Monoclinic CdHg4STe4 from first principles

CdHg4STe4 was built from Hg5STe4 (Imm2; itself made from HgTe by substitution) by replacing 20% of the Hg by Cd in an ordered pattern.

Method
VASP relaxed the cell in PBEsol, with PBE PAW potentials (S, Cd, Te, Hg), a 450 eV cutoff, Gaussian smearing of 0.02 eV. A copy was also relaxed with the machine-learned potential PET-MAD-S 1.6.

Computing times, on virtual CPUs of a shared server
Method | k-points | One run
PBEsol (VASP) | 5×5×5 | 3.2 min on 2 CPUs
PET-MAD-S 1.6 | n/a | under 1 s on 1 CPU
One run is the wall time to compute the 10-atom cell from scratch, at fixed geometry with those k-points, plus any analysis of its bands, orbitals and charges, which differs between methods.

The formation energy's elemental references include the S8 molecule.

Structure
The crystal is monoclinic (Cm). Its primitive cell in POSCAR format:
CdHg4STe4
1.0
-4.5282 0 0
0 0.0012 -6.3463
2.2641 -11.3169 -3.171
S Te Cd Hg
1 4 1 4
Direct
0.9999 0.2518 0.9998
0.4038 0.843 0.8077
0.8049 0.4486 0.6098
0.195 0.0556 0.39
0.5962 0.6498 0.1924
0.2984 0.7136 0.5969
0.7021 0.3094 0.4042
0.0898 0.9168 0.1797
0.5 0.4634 0.0001
0.9097 0.098 0.8195

Cd has 4 Te at 2.79 to 2.81 Å.

Stability
At 0 K, PET-MAD-S 1.6 finds no imaginary vibration in a supercell of 40 atoms. Its PBEsol energy of mixing from Hg5STe4 and Cd5STe4 in the Imm2 structure is +10 meV/atom.

Properties
Method | Formation energy (eV/atom) | Volume per atom (Å³) | Bulk modulus (GPa)
PBEsol | −0.182 | 32.52 | n/a
PET-MAD-S 1.6 | −0.275 | 33.37 | 41

It has no band gap in PBEsol.